Relaxed structures: CdHgS2

Biaxial strain was applied to CdHgS2 in the (10-10) plane. Positive strain is tensile. Indices refer to the conventional cell of the ordered crystal (R3m). On the cubic axes of the simpler crystal in which Hg and Cd aren't told apart, (10-10) is of the type {211}. The atoms and the rest of the lattice relaxed, so that the only stress is the imposed one.

CdHgS2 (R3m), relaxed in HSE06 (our DFT code):
{"group": "R3m", "cell": {"a": 4.178, "c": 20.419}, "sites": [["Cd", "3a", 0, 0, 0.5005], ["Hg", "3a", 0, 0, 0.9997], ["S", "3a", 0, 0, 0.3755], ["S", "3a", 0, 0, 0.8743]]}

CdHgS2 (R3m), relaxed in rev-vdW-DF2 (VASP):
{"group": "R3m", "cell": {"a": 4.192, "c": 20.475}, "sites": [["Cd", "3a", 0, 0, 0.5007], ["Hg", "3a", 0, 0, 0.9997], ["S", "3a", 0, 0, 0.3759], ["S", "3a", 0, 0, 0.8738]]}

CdHgS2 (R3m), relaxed in mBEEF (VASP):
{"group": "R3m", "cell": {"a": 4.194, "c": 20.491}, "sites": [["Cd", "3a", 0, 0, 0.5004], ["Hg", "3a", 0, 0, 0.9998], ["S", "3a", 0, 0, 0.3753], ["S", "3a", 0, 0, 0.8744]]}

CdHgS2 (R3m), -0.75% biaxial strain in the (10-10) plane, relaxed in HSE06 (our DFT code):
{"group": "Cm", "cell": {"a": 7.295, "b": 4.147, "c": 7.198, "beta": 110.2}, "sites": [["Cd", "2a", 0.0013, 0.5, 0.5024], ["Hg", "2a", 0.0012, 0, 0.0002], ["S", "2a", 0.373, 0.5, 0.6218], ["S", "2a", 0.3745, 0, 0.1256]]}

CdHgS2 (R3m), -0.75% biaxial strain in the (10-10) plane, relaxed in PBEsol (our DFT code):
{"group": "Cm", "cell": {"a": 7.233, "b": 4.11, "c": 7.13, "beta": 110.24}, "sites": [["Cd", "2a", 0.4987, 0, 0.4973], ["Hg", "2a", 0.4986, 0.5, 0.9995], ["S", "2a", 0.1254, 0.5, 0.8741], ["S", "2a", 0.1274, 0, 0.379]]}

CdHgS2 (R3m), -0.75% biaxial strain in the (10-10) plane, relaxed in r2SCAN (our DFT code):
{"group": "Cm", "cell": {"a": 7.3, "b": 4.147, "c": 7.195, "beta": 110.26}, "sites": [["Cd", "2a", 0.0014, 0.5, 0.5029], ["Hg", "2a", 0.0015, 0, 0.0003], ["S", "2a", 0.3724, 0.5, 0.6207], ["S", "2a", 0.3747, 0, 0.1261]]}

CdHgS2 (R3m), -0.75% biaxial strain in the (10-10) plane, relaxed in mBEEF (VASP):
{"group": "Cm", "cell": {"a": 7.319, "b": 4.162, "c": 7.222, "beta": 110.18}, "sites": [["Cd", "2a", 0.0009, 0.5, 0.5023], ["Hg", "2a", 0.0016, 0, 0.0004], ["S", "2a", 0.3729, 0.5, 0.6222], ["S", "2a", 0.3746, 0, 0.1251]]}

CdHgS2 (R3m), +0.75% biaxial strain in the (10-10) plane, relaxed in HSE06 (our DFT code):
{"group": "Cm", "cell": {"a": 7.179, "b": 4.209, "c": 7.245, "beta": 108.83}, "sites": [["Cd", "2a", 0.4997, 0, 0.5008], ["Hg", "2a", 0.4984, 0.5, 0.9983], ["S", "2a", 0.3754, 0.5, 0.6237], ["S", "2a", 0.3764, 0, 0.1272]]}

CdHgS2 (R3m), +0.75% biaxial strain in the (10-10) plane, relaxed in PBEsol (our DFT code):
{"group": "Cm", "cell": {"a": 7.111, "b": 4.172, "c": 7.174, "beta": 108.8}, "sites": [["Cd", "2a", 0.4998, 0, 0.5008], ["Hg", "2a", 0.4983, 0.5, 0.9983], ["S", "2a", 0.3753, 0.5, 0.6231], ["S", "2a", 0.3766, 0, 0.1277]]}

CdHgS2 (R3m), +0.75% biaxial strain in the (10-10) plane, relaxed in r2SCAN (our DFT code):
{"group": "Cm", "cell": {"a": 7.174, "b": 4.209, "c": 7.238, "beta": 108.78}, "sites": [["Cd", "2a", 0.4999, 0, 0.5011], ["Hg", "2a", 0.4981, 0.5, 0.9981], ["S", "2a", 0.3753, 0.5, 0.6228], ["S", "2a", 0.3767, 0, 0.128]]}

CdHgS2 (R3m), +0.75% biaxial strain in the (10-10) plane, relaxed in mBEEF (VASP):
{"group": "Cm", "cell": {"a": 7.21, "b": 4.225, "c": 7.27, "beta": 108.83}, "sites": [["Cd", "2a", 0, 0.5, 0.5005], ["Hg", "2a", 0.4984, 0.5, 0.9988], ["S", "2a", 0.3756, 0.5, 0.6241], ["S", "2a", 0.376, 0, 0.1266]]}

CdHgS2 (R3m), +1.5% biaxial strain in the (10-10) plane, relaxed in HSE06 (our DFT code):
{"group": "Cm", "cell": {"a": 7.122, "b": 4.241, "c": 7.269, "beta": 108.15}, "sites": [["Cd", "2a", 0.499, 0, 0.5001], ["Hg", "2a", 0.4972, 0.5, 0.9974], ["S", "2a", 0.3765, 0.5, 0.6245], ["S", "2a", 0.3773, 0, 0.128]]}

CdHgS2 (R3m), +1.5% biaxial strain in the (10-10) plane, relaxed in PBEsol (our DFT code):
{"group": "Cm", "cell": {"a": 7.05, "b": 4.203, "c": 7.195, "beta": 108.05}, "sites": [["Cd", "2a", 0.4989, 0, 0.5], ["Hg", "2a", 0.4971, 0.5, 0.9974], ["S", "2a", 0.3764, 0.5, 0.6241], ["S", "2a", 0.3776, 0, 0.1286]]}

CdHgS2 (R3m), +1.5% biaxial strain in the (10-10) plane, relaxed in r2SCAN (our DFT code):
{"group": "Cm", "cell": {"a": 7.111, "b": 4.241, "c": 7.259, "beta": 108.02}, "sites": [["Cd", "2a", 0.4993, 0, 0.5002], ["Hg", "2a", 0.4965, 0.5, 0.9971], ["S", "2a", 0.3766, 0.5, 0.6238], ["S", "2a", 0.3776, 0, 0.1289]]}

CdHgS2 (R3m), +1.5% biaxial strain in the (10-10) plane, relaxed in rev-vdW-DF2 (VASP):
{"group": "Cm", "cell": {"a": 7.132, "b": 4.255, "c": 7.282, "beta": 107.99}, "sites": [["Cd", "2a", 0.4992, 0, 0.5003], ["Hg", "2a", 0.4965, 0.5, 0.9969], ["S", "2a", 0.3764, 0.5, 0.6233], ["S", "2a", 0.3778, 0, 0.1295]]}

CdHgS2 (R3m), +1.5% biaxial strain in the (10-10) plane, relaxed in mBEEF (VASP):
{"group": "Cm", "cell": {"a": 7.159, "b": 4.257, "c": 7.296, "beta": 108.19}, "sites": [["Cd", "2a", 0.4994, 0, 0.4999], ["Hg", "2a", 0.4972, 0.5, 0.9979], ["S", "2a", 0.3766, 0.5, 0.6248], ["S", "2a", 0.3768, 0, 0.1274]]}

CdHgS2 (R3m), +1.5% biaxial strain in the (10-10) plane, other dimensions held, relaxed in HSE06 (our DFT code):
{"group": "Cm", "cell": {"a": 7.237, "b": 4.241, "c": 7.317, "beta": 109.25}, "sites": [["Cd", "2a", 0.4994, 0, 0.5009], ["Hg", "2a", 0.4983, 0.5, 0.9984], ["S", "2a", 0.3756, 0.5, 0.6237], ["S", "2a", 0.3767, 0, 0.1271]]}

CdHgS2 (R3m), +1.5% biaxial strain in the (10-10) plane, other dimensions held, relaxed in PBEsol (our DFT code):
{"group": "Cm", "cell": {"a": 7.172, "b": 4.203, "c": 7.247, "beta": 109.26}, "sites": [["Cd", "2a", 0.4993, 0, 0.5009], ["Hg", "2a", 0.4983, 0.5, 0.9986], ["S", "2a", 0.3754, 0.5, 0.623], ["S", "2a", 0.3769, 0, 0.1275]]}

CdHgS2 (R3m), +1.5% biaxial strain in the (10-10) plane, other dimensions held, relaxed in r2SCAN (our DFT code):
{"group": "Cm", "cell": {"a": 7.237, "b": 4.241, "c": 7.313, "beta": 109.26}, "sites": [["Cd", "2a", 0.4996, 0, 0.5012], ["Hg", "2a", 0.4978, 0.5, 0.9983], ["S", "2a", 0.3755, 0.5, 0.6227], ["S", "2a", 0.377, 0, 0.1279]]}

CdHgS2 (R3m), +1.5% biaxial strain in the (10-10) plane, other dimensions held, relaxed in mBEEF (VASP):
{"group": "Cm", "cell": {"a": 7.264, "b": 4.257, "c": 7.343, "beta": 109.25}, "sites": [["Cd", "2a", 0.4994, 0, 0.5007], ["Hg", "2a", 0.4985, 0.5, 0.9987], ["S", "2a", 0.3756, 0.5, 0.624], ["S", "2a", 0.3766, 0, 0.1266]]}
